Crystal record: TiSnZrSe6 (Cm)

This crystal was derived from TiSnPtSe6 (Cm; itself made from PtSe2 by substitution) by replacing Pt by Zr.

PBE+D3(BJ): plane-wave DFT, gave the structure

Computing times, on virtual CPUs of a shared Intel Xeon (Granite Rapids) server
Method | k-points | One run
PBE+D3(BJ) | 8×5×8 | 3.9 min on 2 CPUs
One run is the wall time to compute the 9-atom cell from scratch, at fixed geometry with those k-points, plus any analysis of its bands, orbitals and charges, which differs between methods.

The density of states is a broadened average over interpolated bands, and can be 20% or more from the value at the Fermi level itself.

Formation energy (eV/atom): PBE+D3(BJ) gives −0.896
Volume per atom (Å³): PBE+D3(BJ) gives 23.75
Density of states at E_F (states/eV per atom): PBE+D3(BJ) gives 0.22

It has no band gap in PBE+D3(BJ).

Monoclinic, Cm (No. 8), with a = 19.507 Å, b = 3.699 Å, c = 5.925 Å, β = 90.6°
Ti 2a (0.9955, 0, 0.019)
Se 2a (0.8912, 0, 0.265), 2a (0.4518, 0, 0.745), 2a (0.2266, 0, 0.263), 2a (0.7801, 0, 0.720), 2a (0.5495, 0, 0.262), 2a (0.1017, 0, 0.745)
Sn 2a (0.6655, 0, 0.999)
Zr 2a (0.3382, 0, 0.982)